Ti3V2S2Se8 (P3m1)

Ti3V2S2Se8 was modelled from Hf3V2S2Se8 (P3m1; itself made from HfSe2 by substitution) by replacing Hf by Zr, then replacing Zr by Ti.

Structure relaxed by PBE+D3(BJ) in the program GPAW. Also run on that structure: r2SCAN (VASP) and LDA (VASP).

Computing times, on virtual CPUs of a shared server
Method | k-points | One run
PBE+D3(BJ) (GPAW) | 11×11×1 | 13 min on 8 CPUs
LDA (VASP) | 11×11×1 | not given
r2SCAN (VASP) | 11×11×1 | not given
One run is the wall time to compute the 15-atom cell from scratch, at fixed geometry with those k-points, plus any analysis of its bands, orbitals and charges, which differs between methods.

The density of states is a broadened average over interpolated bands, and can be 20% or more from the value at the Fermi level itself. The formation energy's elemental references include the S8 molecule. Bulk Ti3V2S2Se8 was computed with parallel spins. At its relaxed geometry under PBE+D3(BJ), one antiparallel start ends within 15 meV per magnetic atom, so the true order is left open.

Method | Formation energy (eV/atom) | Spin moment per atom (μB) | Volume per atom (Å³) | Density of states within 0.4 eV of E_F (states/eV per atom)
PBE+D3(BJ) | −0.998 | 0.12 | 19.28 | 0.46
r2SCAN | n/a | 0.14 | n/a | 0.37
LDA | n/a | 0.08 | n/a | 0.51

It has no band gap in PBE+D3(BJ), and the states at the Fermi level are mainly V d and Ti d.

The crystal is trigonal (P3m1). Its primitive cell in POSCAR format:
Ti3V2S2Se8
1.0
2.94 1.6974 0
-2.94 1.6974 0
0 0 28.9823
S V Se Ti
2 2 8 3
Direct
0 0 0.144
0 0 0.9503
0.3333 0.6667 0.996
0.3333 0.6667 0.8056
0.6667 0.3333 0.0505
0 0 0.3431
0.6667 0.3333 0.2477
0 0 0.548
0.6667 0.3333 0.4531
0 0 0.7525
0.6667 0.3333 0.6579
0.6667 0.3333 0.8587
0.3333 0.6667 0.1917
0.3333 0.6667 0.398
0.3333 0.6667 0.6029